Relaxed structures: MnAu6Ag2

Biaxial strain was applied to MnAu6Ag2 in the (100) plane. Positive strain is tensile. Indices refer to the conventional cell of the ordered crystal (C2/m). The atoms and the rest of the lattice relaxed, so that the only stress is the imposed one.

MnAu6Ag2 (C2/m), -2.4% biaxial strain in the (100) plane, spin-polarized, relaxed in r2SCAN:
{"group": "C2/m", "cell": {"a": 9.493, "b": 3.953, "c": 8.545, "beta": 107.43}, "sites": [["Ag", "4i", 0.1662, 0.5, 0.5543], ["Au", "4i", 0.0017, 0, 0.6697], ["Au", "4i", 0.1603, 0.5, 0.2187], ["Au", "4i", 0.167, 0.5, 0.8911], ["Mn", "2a", 0, 0, 0]]}

MnAu6Ag2 (C2/m), -2.4% biaxial strain in the (100) plane, spin-polarized, relaxed in PBEsol:
{"group": "C2/m", "cell": {"a": 9.381, "b": 3.903, "c": 8.447, "beta": 107.55}, "sites": [["Ag", "4i", 0.1666, 0.5, 0.5545], ["Au", "4i", 0.0023, 0, 0.67], ["Au", "4i", 0.1598, 0.5, 0.2182], ["Au", "4i", 0.167, 0.5, 0.8912], ["Mn", "2a", 0, 0, 0]]}

MnAu6Ag2 (C2/m), -1.2% biaxial strain in the (100) plane, spin-polarized, relaxed in r2SCAN:
{"group": "C2/m", "cell": {"a": 9.333, "b": 4.001, "c": 8.65, "beta": 107.92}, "sites": [["Ag", "4i", 0.1662, 0.5, 0.554], ["Au", "4i", 0.002, 0, 0.6696], ["Au", "4i", 0.1606, 0.5, 0.2188], ["Au", "4i", 0.1677, 0.5, 0.8915], ["Mn", "2a", 0, 0, 0]]}

MnAu6Ag2 (C2/m), -1.2% biaxial strain in the (100) plane, spin-polarized, relaxed in PBEsol:
{"group": "C2/m", "cell": {"a": 9.227, "b": 3.951, "c": 8.551, "beta": 108.11}, "sites": [["Ag", "4i", 0.1665, 0.5, 0.5542], ["Au", "4i", 0.0025, 0, 0.6699], ["Au", "4i", 0.1601, 0.5, 0.2182], ["Au", "4i", 0.1679, 0.5, 0.8916], ["Mn", "2a", 0, 0, 0]]}

MnAu6Ag2 (C2/m), +1.2% biaxial strain in the (100) plane, spin-polarized, relaxed in r2SCAN:
{"group": "C2/m", "cell": {"a": 9.101, "b": 4.099, "c": 8.86, "beta": 108.67}, "sites": [["Ag", "4i", 0.1661, 0.5, 0.5537], ["Au", "4i", 0.0023, 0, 0.6697], ["Au", "4i", 0.1612, 0.5, 0.2189], ["Au", "4i", 0.1691, 0.5, 0.8924], ["Mn", "2a", 0, 0, 0]]}

MnAu6Ag2 (C2/m), +1.2% biaxial strain in the (100) plane, spin-polarized, relaxed in PBEsol:
{"group": "C2/m", "cell": {"a": 9.007, "b": 4.047, "c": 8.759, "beta": 108.97}, "sites": [["Ag", "4i", 0.1663, 0.5, 0.5538], ["Au", "4i", 0.0027, 0, 0.6702], ["Au", "4i", 0.1606, 0.5, 0.2181], ["Au", "4i", 0.1696, 0.5, 0.8924], ["Mn", "2a", 0, 0, 0]]}

MnAu6Ag2 (C2/m), +2.4% biaxial strain in the (100) plane, spin-polarized, relaxed in r2SCAN:
{"group": "C2/m", "cell": {"a": 9.014, "b": 4.147, "c": 8.965, "beta": 109.03}, "sites": [["Ag", "4i", 0.1661, 0.5, 0.5536], ["Au", "4i", 0.0022, 0, 0.6697], ["Au", "4i", 0.1615, 0.5, 0.2189], ["Au", "4i", 0.1699, 0.5, 0.8929], ["Mn", "2a", 0, 0, 0]]}

MnAu6Ag2 (C2/m), +2.4% biaxial strain in the (100) plane, spin-polarized, relaxed in PBEsol:
{"group": "C2/m", "cell": {"a": 8.922, "b": 4.095, "c": 8.863, "beta": 109.27}, "sites": [["Ag", "4i", 0.1662, 0.5, 0.5536], ["Au", "4i", 0.0025, 0, 0.6704], ["Au", "4i", 0.161, 0.5, 0.2181], ["Au", "4i", 0.1703, 0.5, 0.8928], ["Mn", "2a", 0, 0, 0]]}

MnAu6Ag2 (C2/m), +2.4% biaxial strain in the (100) plane, other dimensions held, spin-polarized, relaxed in r2SCAN:
{"group": "C2/m", "cell": {"a": 9.227, "b": 4.147, "c": 8.965, "beta": 108.69}, "sites": [["Ag", "4i", 0.1661, 0.5, 0.5538], ["Au", "4i", 0.0024, 0, 0.6702], ["Au", "4i", 0.1607, 0.5, 0.2184], ["Au", "4i", 0.1691, 0.5, 0.8926], ["Mn", "2a", 0, 0, 0]]}

MnAu6Ag2 (C2/m), +2.4% biaxial strain in the (100) plane, other dimensions held, spin-polarized, relaxed in PBEsol:
{"group": "C2/m", "cell": {"a": 9.133, "b": 4.095, "c": 8.863, "beta": 109.02}, "sites": [["Ag", "4i", 0.1662, 0.5, 0.5538], ["Au", "4i", 0.0029, 0, 0.6708], ["Au", "4i", 0.1603, 0.5, 0.2178], ["Au", "4i", 0.1696, 0.5, 0.8926], ["Mn", "2a", 0, 0, 0]]}
